Relaxed structures: MgPd2Ga

One point defect at a time was put into MgPd2Ga: Ga-on-Mg antisite; Pd-on-Mg antisite; Ga vacancy. The perfect cell has 32 atoms. Its lattice was held, and the atoms relaxed.

MgPd2Ga (Fm-3m), relaxed in BEEF-vdW (VASP):
{"group": "Fm-3m", "cell": {"a": 6.308}, "sites": [["Ga", "4b", 0, 0, 0.5], ["Mg", "4a", 0, 0, 0], ["Pd", "8c", 0.25, 0.25, 0.25]]}

A neutral Ga-on-Mg antisite in MgPd2Ga (Fm-3m), 32-atom cell, relaxed in r2SCAN (VASP):
{"group": "Fm-3m", "cell": {"a": 12.398}, "sites": [["Ga", "4a", 0, 0, 0], ["Ga", "8c", 0.25, 0.25, 0.25], ["Ga", "24e", 0, 0, 0.2549], ["Mg", "4b", 0, 0, 0.5], ["Mg", "24d", 0, 0.25, 0.25], ["Pd", "32f", 0.1212, 0.1212, 0.1212], ["Pd", "32f", 0.1261, 0.1261, 0.3739]]}

A neutral Ga-on-Mg antisite in MgPd2Ga (Fm-3m), 32-atom cell, relaxed in PBEsol (GPAW):
{"group": "Fm-3m", "cell": {"a": 12.355}, "sites": [["Ga", "4a", 0, 0, 0], ["Ga", "8c", 0.25, 0.25, 0.25], ["Ga", "24e", 0, 0, 0.2546], ["Mg", "4b", 0, 0, 0.5], ["Mg", "24d", 0, 0.25, 0.25], ["Pd", "32f", 0.1212, 0.1212, 0.1212], ["Pd", "32f", 0.1261, 0.1261, 0.3739]]}

A neutral Ga-on-Mg antisite in MgPd2Ga (Fm-3m), 32-atom cell, relaxed in BEEF-vdW (VASP):
{"group": "Fm-3m", "cell": {"a": 12.616}, "sites": [["Ga", "4a", 0, 0, 0], ["Ga", "8c", 0.25, 0.25, 0.25], ["Ga", "24e", 0, 0, 0.2544], ["Mg", "4b", 0, 0, 0.5], ["Mg", "24d", 0, 0.25, 0.25], ["Pd", "32f", 0.1215, 0.1215, 0.1215], ["Pd", "32f", 0.126, 0.126, 0.374]]}

A neutral Pd-on-Mg antisite in MgPd2Ga (Fm-3m), 32-atom cell, relaxed in r2SCAN (VASP):
{"group": "Fm-3m", "cell": {"a": 12.398}, "sites": [["Ga", "8c", 0.25, 0.25, 0.25], ["Ga", "24e", 0, 0, 0.2452], ["Mg", "4b", 0, 0, 0.5], ["Mg", "24d", 0, 0.25, 0.25], ["Pd", "4a", 0, 0, 0], ["Pd", "32f", 0.1239, 0.1239, 0.3761], ["Pd", "32f", 0.1272, 0.1272, 0.1272]]}

A neutral Pd-on-Mg antisite in MgPd2Ga (Fm-3m), 32-atom cell, relaxed in PBEsol (GPAW):
{"group": "Fm-3m", "cell": {"a": 12.355}, "sites": [["Ga", "8c", 0.25, 0.25, 0.25], ["Ga", "24e", 0, 0, 0.245], ["Mg", "4b", 0, 0, 0.5], ["Mg", "24d", 0, 0.25, 0.25], ["Pd", "4a", 0, 0, 0], ["Pd", "32f", 0.124, 0.124, 0.376], ["Pd", "32f", 0.1268, 0.1268, 0.1268]]}

A neutral Pd-on-Mg antisite in MgPd2Ga (Fm-3m), 32-atom cell, relaxed in BEEF-vdW (VASP):
{"group": "Fm-3m", "cell": {"a": 12.616}, "sites": [["Ga", "8c", 0.25, 0.25, 0.25], ["Ga", "24e", 0, 0, 0.2443], ["Mg", "4b", 0, 0, 0.5], ["Mg", "24d", 0, 0.25, 0.25], ["Pd", "4a", 0, 0, 0], ["Pd", "32f", 0.1239, 0.1239, 0.3761], ["Pd", "32f", 0.1276, 0.1276, 0.1276]]}

A neutral Ga vacancy in MgPd2Ga (Fm-3m), 32-atom cell, relaxed in r2SCAN (VASP):
{"group": "Fm-3m", "cell": {"a": 12.398}, "sites": [["Ga", "4a", 0, 0, 0], ["Ga", "24d", 0, 0.25, 0.25], ["Mg", "8c", 0.25, 0.25, 0.25], ["Mg", "24e", 0, 0, 0.2553], ["Pd", "32f", 0.1238, 0.1238, 0.1238], ["Pd", "32f", 0.1275, 0.1275, 0.3725]]}

A neutral Ga vacancy in MgPd2Ga (Fm-3m), 32-atom cell, relaxed in PBEsol (GPAW):
{"group": "Fm-3m", "cell": {"a": 12.355}, "sites": [["Ga", "4a", 0, 0, 0], ["Ga", "24d", 0, 0.25, 0.25], ["Mg", "8c", 0.25, 0.25, 0.25], ["Mg", "24e", 0, 0, 0.2561], ["Pd", "32f", 0.1237, 0.1237, 0.1237], ["Pd", "32f", 0.1277, 0.1277, 0.3723]]}

A neutral Ga vacancy in MgPd2Ga (Fm-3m), 32-atom cell, relaxed in BEEF-vdW (VASP):
{"group": "Fm-3m", "cell": {"a": 12.616}, "sites": [["Ga", "4a", 0, 0, 0], ["Ga", "24d", 0, 0.25, 0.25], ["Mg", "8c", 0.25, 0.25, 0.25], ["Mg", "24e", 0, 0, 0.2552], ["Pd", "32f", 0.1238, 0.1238, 0.1238], ["Pd", "32f", 0.1274, 0.1274, 0.3726]]}
